Ba3VP3 (P21/c)

The starting structure is that of Ba3SnP3 (P21/c), with Sn replaced by V.

VASP relaxed the atoms and the lattice in PBE, with PBE PAW potentials (P, V_pv, Ba_sv_GW), a 520 eV cutoff, Gaussian smearing of 0.1 eV and 3×2×4 k-points along the computed cell's own vectors. The spins are collinear and spin–orbit coupling is left out, so no moment has an orbital part. An atom's moment is the part within a sphere round it, so the atoms' moments needn't add up to the cell's. In a test, a search of spin orders like the one below ended with antiparallel spins for three in four known antiferromagnets, and with parallel ones for seven in eight ferromagnets.

Computing times, on virtual CPUs of a shared Intel Xeon server
Method | k-points | Work | Runs | Total CPU time
PBE (VASP) | 3×2×4 | 1 cell of 28 atoms, relaxed | 7 | 23 h
A total includes any relaxation, mostly from another method's geometry, and further runs for band edges, spin states, other properties or references, whose cells and meshes can differ.

The PBE formation energy is against the pure elements, each relaxed by the same method, and has no fitted corrections. In a test on known compounds, such values lay typically 0.05 eV per atom from measured enthalpies, and over 0.18 in one case of ten. It doesn't show whether the crystal is stable against other compounds.

The crystal is monoclinic (P21/c). Its 28-atom cell in POSCAR format:
Ba3VP3
1.0
8.6197 0 -0.0015
0 12.3259 0
-3.457 0 7.789
P V Ba
12 4 12
Direct
0.2407 0.1815 0.1187
0.7593 0.6815 0.3813
0.7593 0.8185 0.8813
0.2407 0.3185 0.6187
0.1501 0.9643 0.3902
0.8499 0.4643 0.1098
0.8499 0.0357 0.6098
0.1501 0.5357 0.8902
0.6844 0.3744 0.4284
0.3156 0.8744 0.0716
0.3156 0.6256 0.5716
0.6844 0.1256 0.9284
0.8481 0.9952 0.8723
0.1519 0.4952 0.6277
0.1519 0.0048 0.1277
0.8481 0.5048 0.3723
0.2718 0.0588 0.7855
0.7282 0.5588 0.7145
0.7282 0.9412 0.2145
0.2718 0.4412 0.2855
0.9471 0.213 0.3103
0.0529 0.713 0.1897
0.0529 0.787 0.6897
0.9471 0.287 0.8103
0.5002 0.668 0.9944
0.4998 0.168 0.5056
0.4998 0.332 0.0056
0.5002 0.832 0.4944

Spin moments in μB, in the same order of atoms:
PBE: 0.00 0.00 0.00 0.00 0.00 0.00 0.00 0.00 0.00 0.00 0.00 0.00 0.25 −0.25 0.25 −0.25 0.00 0.00 0.00 0.00 0.00 0.00 0.00 0.00 0.00 0.00 0.00 0.00

Net spin moment of the 28-atom cell: PBE gives 0.00 μB
Formation energy: PBE gives −0.905 eV/atom
Volume: PBE gives 29.55 Å³ per atom

In PBE the state given has antiparallel spins that cancel, and no gap or one of under 0.1 eV. Its spins started with sizes of 2.5 μB on V. The crystal was first relaxed from a start with parallel spins, and two other patterns of signs were then tried at that geometry. The lower lay 1 meV per atom of V below the first state, so it was relaxed in its turn and is the one given. The first had parallel spins, with a net moment of 1.56 μB for this cell. So small a difference leaves the true order open. The relaxation kept the symmetry of the atoms and their starting spins. Any distortions of under 0.02 Å were then averaged out.